Monoclinic Th2NAsO from first principles

Th2NAsO was derived from Th2NAsO (P3m1) by rearranging the N and O atoms into a pattern of space group Cm.

How was it computed?
The geometry is from HSE06 (our DFT code, 420 eV cutoff) under symmetry constraints. Values from r2SCAN (our DFT code) follow a separate relaxation.

Computing times, on virtual CPUs of a shared AMD EPYC server
Method | k-points | One run
HSE06 (our DFT code) | 4×4×4 | 4.5 min on 6 CPUs
HSE06 (VASP) | 2×2×2 | not given
r2SCAN (our DFT code) | 4×4×4 | 2.5 min on 2 CPUs
r2SCAN+rVV10 (our DFT code) | 4×4×4 | 82 s on 2 CPUs
HLE17 (VASP) | 4×4×4 | not given
HISS (our DFT code) | 2×2×2 | 77 s on 2 CPUs
One run is the wall time to compute the 20-atom cell from scratch, at fixed geometry with those k-points, plus any analysis of its bands, orbitals and charges, which differs between methods. Semilocal runs correct the energies, forces and stresses of HSE06 (VASP) for a coarse k-mesh, and a single run's time leaves them out.

Spin-orbit coupling is left out of the properties listed below, though the crystal holds Th.

What does the calculation predict?
Property | HSE06 | r2SCAN
Band gap (eV) | 1.37 | 1.07
Formation energy (eV/atom) | −2.435 | −2.550
Volume per atom (Å³) | 19.75 | 19.98

In HSE06 the gap is indirect; the valence edge is mainly As p and Th f; the conduction edge is mainly Th f and Th d. LDA in the program VASP disagrees on the band gap, giving 0.66 eV. PBEsol in our DFT code disagrees on the band gap, giving 0.68 eV.

What has been measured?
A sample of this composition has been made, with a cell that fits P-3m1 (quoted by Wikipedia, Arsenide nitride (n.d.), quoting Benz et al., 1969).

What is known of its stability?
At 0 K, PBEsol in our DFT code finds no imaginary vibration at the zone centre.

Where are the atoms?
data_Th2NAsO
_symmetry_space_group_name_H-M 'Cm'
_symmetry_Int_Tables_number 8
_cell_length_a 13.96
_cell_length_b 8.083
_cell_length_c 9.886
_cell_angle_alpha 90
_cell_angle_beta 134.91
_cell_angle_gamma 90
loop_
_atom_site_label
_atom_site_fract_x
_atom_site_fract_y
_atom_site_fract_z
N1 0.1307 0.2577 0.671
N2 0.8742 0 0.157
O1 0.3804 0 0.1679
O2 0.4199 0.2403 0.0051
N3 0.1685 0 0.5009
O3 0.6621 0 0.4886
As1 0.02 0 0.8344
As2 0.2702 0.2503 0.3323
As3 0.5201 0 0.8342
Th1 0.2438 0.2546 0.9965
Th2 0.9991 0 0.5005
Th3 0.4991 0 0.5065
Th4 0.2945 0.2457 0.6634
Th5 0.0497 0 0.173
Th6 0.551 0 0.1672